Relaxed structures: Cu2Ga2S3Se

In Cu2Ga2S3Se, every Ga atom was replaced by Al, Sc or In. Each began in the structure of Cu2Ga2S3Se, and the atoms and the lattice relaxed within its symmetry.

Cu2In2S3Se (C2), relaxed in PBEsol (GPAW):
{"group": "C2", "cell": {"a": 12.49, "b": 5.556, "c": 5.552, "beta": 116.32}, "sites": [["Cu", "4c", 0.1322, 0.1148, 0.3976], ["In", "4c", 0.1263, 0.6339, 0.8718], ["S", "2b", 0, 0.9087, 0.5], ["S", "4c", 0.2499, 0.3778, 0.7215], ["Se", "2a", 0, 0.3383, 0]]}

Cu2Sc2S3Se (C2), held on the lattice of Cu2Ga2S3Se, relaxed in PBEsol (GPAW):
{"group": "C2", "cell": {"a": 11.954, "b": 5.37, "c": 5.385, "beta": 116.58}, "sites": [["Cu", "4c", 0.1319, 0.9037, 0.8763], ["S", "2b", 0, 0.1016, 0.5], ["S", "4c", 0.2354, 0.6159, 0.7606], ["Sc", "4c", 0.1288, 0.3516, 0.3687], ["Se", "2a", 0, 0.656, 0]]}
